Relaxed structures: Sn3Ge4Se2Te5

The amount of S in Sn3Ge4Se2Te5 was varied, by putting it in place of one Te atom (site 4 of 5) in cells of 42 and 14 atoms. In each cell the atoms and the lattice relaxed.

Sn3Ge4Se2Te5 (Cm), relaxed in r2SCAN+rVV10 (our DFT code):
{"group": "Cm", "cell": {"a": 7.686, "b": 4.227, "c": 24.351, "beta": 97.53}, "sites": [["Ge", "2a", 0.0566, 0.5, 0.7273], ["Ge", "2a", 0.2566, 0, 0.8507], ["Ge", "2a", 0.3514, 0.5, 0.5874], ["Ge", "2a", 0.4777, 0.5, 0.9909], ["Se", "2a", 0.3905, 0, 0.0512], ["Se", "2a", 0.4659, 0.5, 0.7859], ["Sn", "2a", 0.156, 0, 0.4385], ["Sn", "2a", 0.2152, 0.5, 0.1219], ["Sn", "2a", 0.442, 0, 0.2804], ["Te", "2a", 0.037, 0.5, 0.5145], ["Te", "2a", 0.1043, 0, 0.1995], ["Te", "2a", 0.1654, 0.5, 0.9193], ["Te", "2a", 0.2477, 0, 0.6543], ["Te", "2a", 0.3227, 0.5, 0.3571]]}

Sn3Ge4Se2Te5 (Cm), relaxed in LDA (CP2K):
{"group": "Cm", "cell": {"a": 7.458, "b": 4.189, "c": 24.053, "beta": 96.66}, "sites": [["Ge", "2a", 0.0618, 0.5, 0.7277], ["Ge", "2a", 0.2639, 0, 0.8494], ["Ge", "2a", 0.3575, 0.5, 0.587], ["Ge", "2a", 0.4858, 0.5, 0.9907], ["Se", "2a", 0.3861, 0, 0.0516], ["Se", "2a", 0.4612, 0.5, 0.7869], ["Sn", "2a", 0.1557, 0, 0.4379], ["Sn", "2a", 0.2163, 0.5, 0.1208], ["Sn", "2a", 0.4407, 0, 0.2795], ["Te", "2a", 0.0329, 0.5, 0.5155], ["Te", "2a", 0.0995, 0, 0.1995], ["Te", "2a", 0.1657, 0.5, 0.9196], ["Te", "2a", 0.2445, 0, 0.6553], ["Te", "2a", 0.3174, 0.5, 0.3576]]}

S substituting for Te (site 4 of 5) in Sn3Ge4Se2Te5 (Cm), 6.67% S, relaxed in HSE06 (our DFT code):
42
Lattice="-3.8957 -6.328 -0.012 3.8957 -6.328 0.012 -3.6298 0 24.1293" pbc="T T T"
Se -1.047 -10.545 1.212
Se -1.05 -6.328 1.224
Se -1.047 -2.111 1.212
Sn -2.701 -8.436 2.952
Sn 1.189 -6.328 2.975
Sn -2.701 -4.22 2.952
Te 0.088 -8.44 4.833
Te -3.808 -6.328 4.811
Te 0.088 -4.216 4.833
Sn -1.493 -10.545 6.809
Sn -1.497 -6.328 6.787
Sn -1.493 -2.111 6.809
Te -2.655 -8.438 8.633
Te -2.655 -4.218 8.633
Te 1.214 -6.328 8.659
Sn -0.365 -8.477 10.635
Sn -4.321 -6.328 10.621
Sn -0.365 -4.18 10.635
Te -1.516 -6.328 12.448
Te -1.561 -10.57 12.47
Te -1.561 -2.086 12.47
Ge 0.614 -6.328 14.202
Ge -3.266 -8.263 14.264
Ge -3.266 -4.393 14.264
S -3.999 -6.328 15.67
Te -0.435 -8.489 15.77
Te -0.435 -4.168 15.77
Ge -2.215 -6.328 17.332
Ge -2.218 -10.507 17.559
Ge -2.218 -2.149 17.559
Se -3.104 -8.458 18.872
Se -3.104 -4.198 18.872
Se 0.726 -6.328 18.965
Ge -1.094 -8.422 20.495
Ge -5.063 -6.328 20.521
Ge -1.094 -4.234 20.495
Te -2.056 -6.328 22.133
Te -2.062 -10.539 22.16
Te -2.062 -2.117 22.16
Ge -3.808 -8.442 23.915
Ge 0.093 -6.328 23.904
Ge -3.808 -4.214 23.915

S substituting for Te (site 4 of 5) in Sn3Ge4Se2Te5 (Cm), 6.67% S, relaxed in PBEsol (our DFT code):
42
Lattice="-3.7194 -6.2979 -0.063 3.7194 -6.2979 0.063 -3.15 0 23.9439" pbc="T T T"
Se -1.035 -10.492 1.19
Se -1.027 -6.298 1.195
Se -1.035 -2.104 1.19
Sn -2.461 -8.395 2.834
Sn -2.461 -4.201 2.834
Sn 1.265 -6.298 2.901
Te -3.622 -6.298 4.74
Te 0.101 -8.4 4.798
Te 0.101 -4.196 4.798
Sn -1.291 -10.491 6.708
Sn -1.288 -6.298 6.69
Sn -1.291 -2.105 6.708
Te -2.493 -8.389 8.585
Te -2.493 -4.207 8.585
Te 1.215 -6.298 8.664
Sn -3.951 -6.298 10.522
Sn -0.18 -8.425 10.551
Sn -0.18 -4.171 10.551
Te -1.358 -6.298 12.431
Te -1.415 -10.489 12.454
Te -1.415 -2.106 12.454
Ge 0.856 -6.298 14.117
Ge -2.925 -8.221 14.169
Ge -2.925 -4.375 14.169
S -3.769 -6.298 15.61
Te -0.278 -8.42 15.727
Te -0.278 -4.176 15.727
Ge -1.916 -6.298 17.207
Ge -1.826 -10.467 17.412
Ge -1.826 -2.129 17.412
Se -2.792 -8.447 18.774
Se -2.792 -4.149 18.774
Se 0.89 -6.298 18.884
Ge -0.685 -8.39 20.311
Ge -4.484 -6.298 20.287
Ge -0.685 -4.205 20.311
Te -1.691 -10.493 22.009
Te -1.692 -6.298 21.997
Te -1.691 -2.102 22.009
Ge -3.206 -8.387 23.676
Ge 0.498 -6.298 23.724
Ge -3.206 -4.209 23.676

S substituting for Te (site 4 of 5) in Sn3Ge4Se2Te5 (Cm), 6.67% S, relaxed in r2SCAN (our DFT code):
42
Lattice="-3.9317 -6.3392 -0.0048 3.9317 -6.3392 0.0048 -3.708 0 24.148" pbc="T T T"
Se -1.04 -10.566 1.218
Se -1.047 -6.339 1.231
Se -1.04 -2.112 1.218
Sn -2.731 -8.45 2.959
Sn 1.19 -6.339 2.976
Sn -2.731 -4.228 2.959
Te 0.094 -8.455 4.832
Te -3.837 -6.339 4.815
Te 0.094 -4.223 4.832
Sn -1.519 -10.564 6.815
Sn -1.522 -6.339 6.794
Sn -1.519 -2.114 6.815
Te -2.68 -8.454 8.637
Te -2.68 -4.225 8.637
Te 1.222 -6.339 8.656
Sn -0.389 -8.49 10.645
Sn -4.378 -6.339 10.631
Sn -0.389 -4.189 10.645
Te -1.547 -6.339 12.448
Te -1.588 -10.593 12.47
Te -1.588 -2.085 12.47
Ge 0.574 -6.339 14.215
Ge -3.346 -8.276 14.287
Ge -3.346 -4.403 14.287
S -4.07 -6.339 15.695
Te -0.464 -8.508 15.781
Te -0.464 -4.17 15.781
Ge -2.283 -6.339 17.353
Ge -2.283 -10.525 17.568
Ge -2.283 -2.154 17.568
Se -3.156 -8.464 18.881
Se -3.156 -4.214 18.881
Se 0.715 -6.339 18.966
Ge -1.164 -8.434 20.512
Ge -5.162 -6.339 20.543
Ge -1.164 -4.244 20.512
Te -2.113 -6.339 22.149
Te -2.121 -10.555 22.175
Te -2.121 -2.123 22.175
Ge -3.905 -8.461 23.935
Ge 0.036 -6.339 23.917
Ge -3.905 -4.218 23.935

S substituting for Te (site 4 of 5) in Sn3Ge4Se2Te5 (Cm), 6.67% S, relaxed in r2SCAN+rVV10 (our DFT code):
42
Lattice="-3.8412 -6.3198 -0.0298 3.8412 -6.3198 0.0298 -3.4683 0 24.0139" pbc="T T T"
Se -1.033 -10.531 1.212
Se -1.033 -6.32 1.22
Se -1.033 -2.109 1.212
Sn -2.614 -8.425 2.906
Sn 1.225 -6.32 2.944
Sn -2.614 -4.215 2.906
Te 0.104 -8.429 4.81
Te -3.739 -6.32 4.775
Te 0.104 -4.211 4.81
Sn -1.416 -6.32 6.739
Sn -1.413 -10.531 6.759
Sn -1.413 -2.109 6.759
Te -2.593 -8.425 8.594
Te 1.226 -6.32 8.64
Te -2.593 -4.215 8.594
Sn -0.294 -8.46 10.584
Sn -4.19 -6.32 10.558
Sn -0.294 -4.179 10.584
Te -1.507 -10.55 12.428
Te -1.461 -6.32 12.404
Te -1.507 -2.09 12.428
Ge 0.686 -6.32 14.144
Ge -3.169 -8.25 14.205
Ge -3.169 -4.389 14.205
S -3.93 -6.32 15.623
Te -0.379 -8.47 15.722
Te -0.379 -4.17 15.722
Ge -2.127 -6.32 17.255
Ge -2.098 -10.496 17.467
Ge -2.098 -2.143 17.467
Se -2.993 -8.455 18.795
Se -2.993 -4.185 18.795
Se 0.794 -6.32 18.892
Ge -0.976 -8.412 20.393
Ge -4.885 -6.32 20.398
Ge -0.976 -4.228 20.393
Te -1.936 -6.32 22.043
Te -1.938 -10.527 22.063
Te -1.938 -2.113 22.063
Ge -3.623 -8.428 23.782
Ge 0.218 -6.32 23.792
Ge -3.623 -4.211 23.782

S substituting for Te (site 4 of 5) in Sn3Ge4Se2Te5 (Cm), 6.67% S, relaxed in LDA (CP2K):
42
Lattice="-3.7233 -6.2591 -0.0527 3.7233 -6.2591 0.0527 -3.2158 0 23.755" pbc="T T T"
Se -1.025 -10.428 1.195
Se -1.02 -6.259 1.2
Se -1.025 -2.09 1.195
Sn -2.501 -8.343 2.838
Sn -2.501 -4.175 2.838
Sn 1.225 -6.259 2.896
Te -3.63 -6.259 4.705
Te 0.097 -8.348 4.757
Te 0.097 -4.17 4.757
Sn -1.333 -6.259 6.648
Sn -1.334 -10.427 6.666
Sn -1.334 -2.091 6.666
Te -2.505 -8.34 8.503
Te -2.505 -4.178 8.503
Te 1.207 -6.259 8.572
Sn -3.997 -6.259 10.439
Sn -0.227 -8.368 10.463
Sn -0.227 -4.15 10.463
Te -1.427 -10.429 12.321
Te -1.374 -6.259 12.297
Te -1.427 -2.089 12.321
Ge 0.813 -6.259 14
Ge -2.982 -8.173 14.06
Ge -2.982 -4.345 14.06
S -3.814 -6.259 15.49
Te -0.289 -8.368 15.583
Te -0.289 -4.15 15.583
Ge -1.983 -6.259 17.092
Ge -1.871 -10.418 17.274
Ge -1.871 -2.1 17.274
Se -2.822 -8.387 18.613
Se -2.822 -4.131 18.613
Se 0.876 -6.259 18.712
Ge -4.533 -6.259 20.136
Ge -0.755 -8.337 20.153
Ge -0.755 -4.181 20.153
Te -1.733 -10.428 21.829
Te -1.733 -6.259 21.819
Te -1.733 -2.09 21.829
Ge -3.292 -8.341 23.517
Ge -3.292 -4.177 23.517
Ge 0.422 -6.259 23.556

S substituting for Te (site 4 of 5) in Sn3Ge4Se2Te5 (Cm), 20% S, relaxed in HSE06 (our DFT code):
14
Lattice="0 -4.1847 0 3.8955 2.0924 0.0081 0.2477 2.0924 23.7835" pbc="T T T"
Se 2.863 0 1.17
Sn 1.202 -2.092 2.913
Te 0.096 0 4.791
Sn 2.399 0 6.775
Te 1.23 -2.092 8.623
Sn 3.493 2.092 10.621
Te 2.331 0 12.46
Ge 0.569 -2.092 14.243
S 3.629 2.092 15.521
Ge 1.601 0 17.035
Se 0.748 -2.092 18.479
Ge 2.763 2.092 20.072
Te 1.825 0 21.735
Ge 3.979 0 23.495

S substituting for Te (site 4 of 5) in Sn3Ge4Se2Te5 (Cm), 20% S, relaxed in PBEsol (our DFT code):
14
Lattice="0 -4.1612 0 3.7036 2.0806 0.063 0.5688 2.0806 23.7031" pbc="T T T"
Se 2.694 0 1.199
Sn 1.265 -2.081 2.862
Te 3.813 2.081 4.838
Sn 2.419 0 6.756
Te 1.218 -2.081 8.654
Sn 3.495 2.081 10.642
Te 2.301 0 12.534
Ge 0.776 -2.081 14.231
S 3.549 2.081 15.576
Ge 1.795 0 16.964
Se 0.923 -2.081 18.441
Ge 3.004 2.081 19.979
Te 2.034 0 21.681
Ge 4.225 0 23.416

S substituting for Te (site 4 of 5) in Sn3Ge4Se2Te5 (Cm), 20% S, relaxed in r2SCAN (our DFT code):
14
Lattice="0 -4.194 0 3.9369 2.097 0.0005 0.2035 2.097 23.7715" pbc="T T T"
Se 2.906 0 1.167
Sn 1.203 -2.097 2.91
Te 0.101 0 4.786
Sn 2.41 0 6.769
Te 1.239 -2.097 8.614
Sn 3.509 2.097 10.613
Te 2.342 0 12.444
Ge 0.533 -2.097 14.239
S 3.653 2.097 15.506
Ge 1.574 0 17.026
Se 0.729 -2.097 18.461
Ge 2.729 2.097 20.059
Te 1.8 0 21.721
Ge 3.954 0 23.475

S substituting for Te (site 4 of 5) in Sn3Ge4Se2Te5 (Cm), 20% S, relaxed in r2SCAN+rVV10 (our DFT code):
14
Lattice="0 -4.1807 0 3.842 2.0903 0.0262 0.3545 2.0903 23.6796" pbc="T T T"
Se 2.824 0 1.185
Sn 1.232 -2.09 2.887
Te 0.109 0 4.77
Sn 2.42 0 6.746
Te 1.236 -2.09 8.603
Sn 3.508 2.09 10.592
Te 2.33 0 12.436
Ge 0.626 -2.09 14.191
S 3.624 2.09 15.49
Ge 1.659 0 16.959
Se 0.813 -2.09 18.403
Ge 2.829 2.09 19.979
Te 1.894 0 21.649
Ge 4.052 0 23.391

S substituting for Te (site 4 of 5) in Sn3Ge4Se2Te5 (Cm), 20% S, relaxed in LDA (CP2K):
14
Lattice="0 -4.1373 0 3.708 2.0686 0.0533 0.5119 2.0686 23.4754" pbc="T T T"
Se 2.703 0 1.194
Sn 1.227 -2.069 2.848
Te 0.104 0 4.73
Sn 2.38 0 6.694
Te 1.21 -2.069 8.556
Sn 3.457 2.069 10.529
Te 2.294 0 12.384
Ge 0.735 -2.069 14.092
S 3.545 2.069 15.408
Ge 1.76 0 16.8
Se 0.898 -2.069 18.25
Ge 2.949 2.069 19.781
Te 1.995 0 21.467
Ge 4.153 0 23.205
